Crystal record: ThPbBr6 (P-31c)

This crystal was modelled from ThPbI6 (P-31c) by replacing I by Br.

How was it computed?
Our DFT code relaxed the cell in r2SCAN, with our DFT code's soft PAW datasets, plane waves to 500 eV, Gaussian smearing of 0.02 eV. That geometry also served for the hybrid HSE06 (our DFT code). A copy was also relaxed with PBEsol (our DFT code) and the machine-learned potential MACE-MPA-0.

Computing times, on virtual CPUs of a shared Intel Xeon server
Method | k-points | One run
r2SCAN (our DFT code) | 4×4×2 | 67 s on 2 CPUs
PBEsol (our DFT code) | 4×4×2 | 82 s on 1 CPU
MS1 (VASP) | 4×4×2 | not given
r2SCAN+rVV10 (our DFT code) | 4×4×2 | 48 s on 2 CPUs
revM06 (VASP) | 2×2×1 | not given
HSE06 (our DFT code) | 2×2×1 | 1.8 min on 2 CPUs
MACE-MPA-0 | n/a | under 1 s on 1 CPU
One run is the wall time to compute the 16-atom cell from scratch, at fixed geometry with those k-points, plus any analysis of its bands, orbitals and charges, which differs between methods.

Spin-orbit coupling is left out of the properties listed below, though the crystal holds Pb and Th. The formation energy's elemental references include the Br2 molecule.

Where are the atoms?
The crystal is trigonal, P-31c (No. 163), with a = 7.179 Å, c = 13.416 Å. Its sites are Br 12i (0.0009, 0.3486, 0.3717); Pb 2b (0, 0, 0); Th 2c (1/3, 2/3, 1/4). Th has 6 Br at 2.85 Å; Pb has 6 Br at 3.03 Å.

What does the calculation predict?
Property | Method and value
Band gap (eV) | r2SCAN gives 3.61, HSE06 gives 4.01, PBEsol gives 3.07
Formation energy (eV/atom) | r2SCAN gives −1.760, PBEsol gives −1.541, MACE-MPA-0 gives −1.617
Volume per atom (Å³) | r2SCAN gives 37.43, PBEsol gives 36.03, MACE-MPA-0 gives 39.15
Bulk modulus (GPa) | MACE-MPA-0 gives 13
Harmonic-mean hole mass (m_e) | r2SCAN gives 0.67
Long-wavelength refractive index | r2SCAN gives 1.99, PBEsol gives 2.11

In r2SCAN the gap is indirect; the valence edge is mainly Br p; the conduction edge is mainly Th d and Pb p. revM06 typically makes a semiconductor's gap 1.3 eV too wide. The hybrid revM06 in the program VASP disagrees on the band gap, giving 5.70 eV.

What is known of its stability?
At 0 K, r2SCAN finds a vibration that is very soft or unstable.